Tetragonal Tl5AgO2Te from first principles

This crystal was modelled from Cs5AgO2Te (P4/mmm) by replacing Cs by Tl.

Structure relaxed by r2SCAN in the program VASP. Relaxed separately: PBEsol (VASP), the machine-learned potential MACE-MPA-0 and TPSS (VASP).

Computing times, on virtual CPUs of a shared AMD EPYC server
Method | k-points | One run
r2SCAN (VASP) | 5×5×3 | 3.9 min on 2 CPUs
PBEsol (VASP) | 5×5×3 | 2.5 min on 1 CPU
TPSS (VASP) | 5×5×3 | 3.3 min on 4 CPUs
MACE-MPA-0 | n/a | under 1 s on 1 CPU
One run is the wall time to compute the 9-atom cell from scratch, at fixed geometry with those k-points, plus any analysis of its bands, orbitals and charges, which differs between methods.

A machine-learned potential finds that this structure, once disturbed, distorts and gains at least 86 meV per atom. The density of states is a broadened average over interpolated bands, and can be 20% or more from the value at the Fermi level itself.

The crystal is tetragonal, P4/mmm (No. 123), with a = 5.324 Å, c = 9.368 Å. Its sites are O 2g (0, 0, 0.283); Ag 1b (0, 0, 1/2); Te 1c (1/2, 1/2, 0); Tl 1a (0, 0, 0), 4i (0, 1/2, 0.257).

At 0 K, r2SCAN finds a vibration that is very soft or unstable.

Property | Method and value
Formation energy (eV/atom) | r2SCAN gives −0.338, PBEsol gives −0.245, MACE-MPA-0 gives −0.363, TPSS gives −0.257
Volume per atom (Å³) | r2SCAN gives 29.51, PBEsol gives 28.38, MACE-MPA-0 gives 30.77, TPSS gives 29.90
Density of states at E_F (states/eV per atom) | r2SCAN gives 0.17, PBEsol gives 0.21, TPSS gives 0.16

It has no band gap in r2SCAN. GAM in the program VASP disagrees on the volume per atom, giving 33.43 Å³.